Trigonal La5Fe2Co17 from first principles

The starting structure is that of Pr5Co19 (R-3m), with the Co on one of its sites replaced by Fe, and Pr replaced by La.

VASP relaxed the atoms and the lattice in PBE, with PBE PAW potentials (Fe_pv, Co, La), a 520 eV cutoff, Gaussian smearing of 0.1 eV and 6×6×6 k-points along the computed cell's own vectors. The spins are collinear and spin–orbit coupling is left out, so no moment has an orbital part. An atom's moment is the part within a sphere round it, so the atoms' moments needn't add up to the cell's. In a test, such moments on V to Ni lay typically 0.2 to 0.4 μB from measured ordered moments.

Computing times, on virtual CPUs of a shared server
Method | k-points | Work | Runs | Total CPU time
PBE (VASP) | 6×6×6 | 1 cell of 24 atoms, relaxed | 2 | 7.4 h
A total includes any relaxation, mostly from another method's geometry, and further runs for band edges, spin states, other properties or references, whose cells and meshes can differ.

The PBE formation energy is against the pure elements, each relaxed by the same method, and has no fitted corrections. In a test on known compounds, such values lay typically 0.05 eV per atom from measured enthalpies, and over 0.18 in one case of ten. It doesn't show whether the crystal is stable against other compounds.

The crystal is trigonal, R-3m (No. 166, hexagonal axes), with a = 5.099 Å, c = 48.195 Å. These and the sites are of the conventional cell, and the computed one has 24 atoms.

Element | Site | Position | Spin moment in PBE (μB)
Fe | 6c | 0, 0, 0.4147 | 2.59
Co | 3b | 0, 0, 1/2 | 1.02
Co | 6c | 0, 0, 0.2508 | 1.50
Co | 6c | 0, 0, 0.3336 | 1.53
Co | 18h | 0.0052, 0.5026, 0.1221 | 1.16
Co | 18h | 0.5010, 0.0020, 0.0405 | 1.44
La | 3a | 0, 0, 0 | −0.22
La | 6c | 0, 0, 0.0791 | −0.21
La | 6c | 0, 0, 0.1528 | −0.25

Net spin moment of the 24-atom cell: PBE gives 25.20 μB
Formation energy: PBE gives −0.029 eV/atom
Volume: PBE gives 15.07 Å³ per atom

In PBE the state given has parallel spins, and no gap or one of under 0.1 eV. Its spins started with sizes of 3 μB on Fe and 2.5 μB on Co. The crystal was relaxed from a start with parallel spins. No other order was tried, so the true one is left open. The relaxation kept the symmetry of the atoms and their starting spins. Any distortions of under 0.02 Å were then averaged out.